Relaxed structures: HfPdSn

In HfPdSn, every Hf atom was replaced by Ti or Zr. Each began in the structure of HfPdSn, and the atoms and the lattice relaxed within its symmetry.

HfPdSn (F-43m), relaxed in LAK (VASP):
{"group": "F-43m", "cell": {"a": 6.41}, "sites": [["Hf", "4a", 0, 0, 0], ["Pd", "4c", 0.25, 0.25, 0.25], ["Sn", "4b", 0, 0, 0.5]]}

HfPdSn (F-43m), relaxed in HSE12s (VASP):
{"group": "F-43m", "cell": {"a": 6.29}, "sites": [["Hf", "4a", 0, 0, 0], ["Pd", "4c", 0.25, 0.25, 0.25], ["Sn", "4b", 0, 0, 0.5]]}

HfPdSn (F-43m), relaxed in HSE06 (VASP):
{"group": "F-43m", "cell": {"a": 6.302}, "sites": [["Hf", "4a", 0, 0, 0], ["Pd", "4c", 0.25, 0.25, 0.25], ["Sn", "4b", 0, 0, 0.5]]}

TiPdSn (F-43m), relaxed in HSE06 (VASP):
{"group": "F-43m", "cell": {"a": 6.144}, "sites": [["Pd", "4c", 0.25, 0.25, 0.25], ["Sn", "4b", 0, 0, 0.5], ["Ti", "4a", 0, 0, 0]]}

ZrPdSn (F-43m), relaxed in LAK (VASP):
{"group": "F-43m", "cell": {"a": 6.461}, "sites": [["Pd", "4c", 0.25, 0.25, 0.25], ["Sn", "4b", 0, 0, 0.5], ["Zr", "4a", 0, 0, 0]]}

ZrPdSn (F-43m), relaxed in HSE12s (VASP):
{"group": "F-43m", "cell": {"a": 6.33}, "sites": [["Pd", "4c", 0.25, 0.25, 0.25], ["Sn", "4b", 0, 0, 0.5], ["Zr", "4a", 0, 0, 0]]}

ZrPdSn (F-43m), relaxed in HSE06 (VASP):
{"group": "F-43m", "cell": {"a": 6.339}, "sites": [["Pd", "4c", 0.25, 0.25, 0.25], ["Sn", "4b", 0, 0, 0.5], ["Zr", "4a", 0, 0, 0]]}

TiPdSn (F-43m), held on the lattice of HfPdSn, relaxed in r2SCAN (VASP):
{"group": "F-43m", "cell": {"a": 6.318}, "sites": [["Pd", "4c", 0.25, 0.25, 0.25], ["Sn", "4b", 0, 0, 0.5], ["Ti", "4a", 0, 0, 0]]}

TiPdSn (F-43m), held on the lattice of HfPdSn, relaxed in HSE06 (VASP):
{"group": "F-43m", "cell": {"a": 6.302}, "sites": [["Pd", "4c", 0.25, 0.25, 0.25], ["Sn", "4b", 0, 0, 0.5], ["Ti", "4a", 0, 0, 0]]}
